Relaxed structures: CsLiSO4

In CsLiSO4, every Cs atom was replaced by K or Rb. Each began in the structure of CsLiSO4, and the atoms and the lattice relaxed within its symmetry.

CsLiSO4 (F-43m), relaxed in PBEsol (Quantum ESPRESSO):
{"group": "F-43m", "cell": {"a": 7.781}, "sites": [["Cs", "4a", 0, 0, 0], ["Li", "4c", 0.25, 0.25, 0.25], ["O", "16e", 0.1099, 0.1099, 0.3901], ["S", "4b", 0, 0, 0.5]]}

CsLiSO4 (F-43m), relaxed in r2SCAN (VASP):
{"group": "F-43m", "cell": {"a": 7.788}, "sites": [["Cs", "4a", 0, 0, 0], ["Li", "4c", 0.25, 0.25, 0.25], ["O", "16e", 0.1093, 0.1093, 0.3907], ["S", "4b", 0, 0, 0.5]]}

CsLiSO4 (F-43m), relaxed in PBEsol+D3(BJ) (SIESTA):
{"group": "F-43m", "cell": {"a": 7.72}, "sites": [["Cs", "4a", 0, 0, 0], ["Li", "4c", 0.25, 0.25, 0.25], ["O", "16e", 0.1118, 0.1118, 0.3882], ["S", "4b", 0, 0, 0.5]]}

KLiSO4 (F-43m), unstable to distortion according to a learned potential, relaxed in PBEsol (Quantum ESPRESSO):
{"group": "F-43m", "cell": {"a": 7.653}, "sites": [["K", "4a", 0, 0, 0], ["Li", "4c", 0.25, 0.25, 0.25], ["O", "16e", 0.1114, 0.1114, 0.3886], ["S", "4b", 0, 0, 0.5]]}

KLiSO4 (F-43m), unstable to distortion according to a learned potential, relaxed in r2SCAN (VASP):
{"group": "F-43m", "cell": {"a": 7.618}, "sites": [["K", "4a", 0, 0, 0], ["Li", "4c", 0.25, 0.25, 0.25], ["O", "16e", 0.1113, 0.1113, 0.3887], ["S", "4b", 0, 0, 0.5]]}

KLiSO4 (F-43m), unstable to distortion according to a learned potential, relaxed in PBEsol+D3(BJ) (SIESTA):
{"group": "F-43m", "cell": {"a": 7.608}, "sites": [["K", "4a", 0, 0, 0], ["Li", "4c", 0.25, 0.25, 0.25], ["O", "16e", 0.1131, 0.1131, 0.3869], ["S", "4b", 0, 0, 0.5]]}

RbLiSO4 (F-43m), relaxed in PBEsol (Quantum ESPRESSO):
{"group": "F-43m", "cell": {"a": 7.698}, "sites": [["Li", "4c", 0.25, 0.25, 0.25], ["O", "16e", 0.1109, 0.1109, 0.3891], ["Rb", "4a", 0, 0, 0], ["S", "4b", 0, 0, 0.5]]}

RbLiSO4 (F-43m), relaxed in r2SCAN (VASP):
{"group": "F-43m", "cell": {"a": 7.679}, "sites": [["Li", "4c", 0.25, 0.25, 0.25], ["O", "16e", 0.1106, 0.1106, 0.3894], ["Rb", "4a", 0, 0, 0], ["S", "4b", 0, 0, 0.5]]}

RbLiSO4 (F-43m), relaxed in PBEsol+D3(BJ) (SIESTA):
{"group": "F-43m", "cell": {"a": 7.645}, "sites": [["Li", "4c", 0.25, 0.25, 0.25], ["O", "16e", 0.1127, 0.1127, 0.3873], ["Rb", "4a", 0, 0, 0], ["S", "4b", 0, 0, 0.5]]}

RbLiSO4 (F-43m), held on the lattice of CsLiSO4, relaxed in HSE06 (VASP):
{"group": "F-43m", "cell": {"a": 7.808}, "sites": [["Li", "4c", 0.25, 0.25, 0.25], ["O", "16e", 0.1085, 0.1085, 0.3915], ["Rb", "4a", 0, 0, 0], ["S", "4b", 0, 0, 0.5]]}

RbLiSO4 (F-43m), held on the lattice of CsLiSO4, relaxed in PBEsol (Quantum ESPRESSO):
{"group": "F-43m", "cell": {"a": 7.781}, "sites": [["Li", "4c", 0.25, 0.25, 0.25], ["O", "16e", 0.11, 0.11, 0.39], ["Rb", "4a", 0, 0, 0], ["S", "4b", 0, 0, 0.5]]}

RbLiSO4 (F-43m), held on the lattice of CsLiSO4, relaxed in r2SCAN (VASP):
{"group": "F-43m", "cell": {"a": 7.787}, "sites": [["Li", "4c", 0.25, 0.25, 0.25], ["O", "16e", 0.1094, 0.1094, 0.3906], ["Rb", "4a", 0, 0, 0], ["S", "4b", 0, 0, 0.5]]}

RbLiSO4 (F-43m), held on the lattice of CsLiSO4, relaxed in PBEsol+D3(BJ) (SIESTA):
{"group": "F-43m", "cell": {"a": 7.72}, "sites": [["Li", "4c", 0.25, 0.25, 0.25], ["O", "16e", 0.1119, 0.1119, 0.3881], ["Rb", "4a", 0, 0, 0], ["S", "4b", 0, 0, 0.5]]}
